Relaxed structures: Hf3PtS6Se2

In Hf3PtS6Se2, every Pt atom was replaced by Ti, V, Zr or W. Each began in the structure of Hf3PtS6Se2, and the atoms and the lattice relaxed within its symmetry.

Hf3TiS6Se2 (C2/m), relaxed in r2SCAN+rVV10 (VASP):
{"group": "C2/m", "cell": {"a": 24.496, "b": 3.61, "c": 6.244, "beta": 104.64}, "sites": [["Hf", "2d", 0, 0.5, 0.5], ["Hf", "4i", 0.2495, 0, 0.2539], ["S", "4i", 0.0577, 0.5, 0.9003], ["S", "4i", 0.0591, 0, 0.3821], ["S", "4i", 0.1891, 0.5, 0.3551], ["Se", "4i", 0.1819, 0, 0.85], ["Ti", "2a", 0, 0, 0]]}

Hf3TiS6Se2 (C2/m), relaxed in rev-vdW-DF2 (VASP):
{"group": "C2/m", "cell": {"a": 24.307, "b": 3.595, "c": 6.22, "beta": 104.7}, "sites": [["Hf", "2d", 0, 0.5, 0.5], ["Hf", "4i", 0.2494, 0, 0.2538], ["S", "4i", 0.0588, 0.5, 0.9018], ["S", "4i", 0.0604, 0, 0.3829], ["S", "4i", 0.1877, 0.5, 0.3537], ["Se", "4i", 0.1802, 0, 0.8484], ["Ti", "2a", 0, 0, 0]]}

Hf3ZrS6Se2 (C2/m), relaxed in rev-vdW-DF2 (VASP):
{"group": "C2/m", "cell": {"a": 24.551, "b": 3.654, "c": 6.324, "beta": 104.88}, "sites": [["Hf", "2d", 0, 0.5, 0.5], ["Hf", "4i", 0.2492, 0, 0.2539], ["S", "4i", 0.061, 0, 0.3968], ["S", "4i", 0.0611, 0.5, 0.8917], ["S", "4i", 0.1892, 0.5, 0.3554], ["Se", "4i", 0.1822, 0, 0.8494], ["Zr", "2a", 0, 0, 0]]}

Hf3WS6Se2 (C2/m), unstable to distortion according to a learned potential, relaxed in rev-vdW-DF2 (VASP):
{"group": "C2/m", "cell": {"a": 24.45, "b": 3.537, "c": 6.135, "beta": 104.43}, "sites": [["Hf", "2d", 0, 0.5, 0.5], ["Hf", "4i", 0.2496, 0, 0.2537], ["S", "4i", 0.061, 0.5, 0.9056], ["S", "4i", 0.0622, 0, 0.3837], ["S", "4i", 0.1872, 0.5, 0.3532], ["Se", "4i", 0.1797, 0, 0.8482], ["W", "2a", 0, 0, 0]]}
